Relaxed structures: Sr2FeNbO6

In Sr2FeNbO6, a fraction x of the Sr atoms was replaced by Pb. Every composition used one cell of 10 atoms with 2 of these sites, and the atoms and the lattice relaxed.

Sr2FeNbO6 (Fm-3m), spin-polarized, not the ground state, relaxed in HSE06 (our DFT code) (doubtful: two programs disagree under PBEsol):
{"group": "Fm-3m", "cell": {"a": 7.935}, "sites": [["Fe", "4a", 0, 0, 0], ["Nb", "4b", 0, 0, 0.5], ["O", "24e", 0, 0, 0.2522], ["Sr", "8c", 0.25, 0.25, 0.25]]}

Sr2FeNbO6 (Fm-3m), spin-polarized, not the ground state, relaxed in revTPSS (VASP):
{"group": "Fm-3m", "cell": {"a": 8.015}, "sites": [["Fe", "4a", 0, 0, 0], ["Nb", "4b", 0, 0, 0.5], ["O", "24e", 0, 0, 0.2501], ["Sr", "8c", 0.25, 0.25, 0.25]]}

SrPbFeNbO6 (F-43m), spin-polarized, not the ground state, relaxed in revTPSS (VASP):
{"group": "F-43m", "cell": {"a": 8.018}, "sites": [["Fe", "4a", 0, 0, 0], ["Nb", "4b", 0, 0, 0.5], ["O", "24f", 0, 0, 0.25], ["Pb", "4d", 0.25, 0.25, 0.75], ["Sr", "4c", 0.25, 0.25, 0.25]]}

Pb2FeNbO6 (Fm-3m), spin-polarized, not the ground state, unstable to distortion according to a learned potential, relaxed in revTPSS (VASP):
{"group": "Fm-3m", "cell": {"a": 8.019}, "sites": [["Fe", "4a", 0, 0, 0], ["Nb", "4b", 0, 0, 0.5], ["O", "24e", 0, 0, 0.2499], ["Pb", "8c", 0.25, 0.25, 0.25]]}
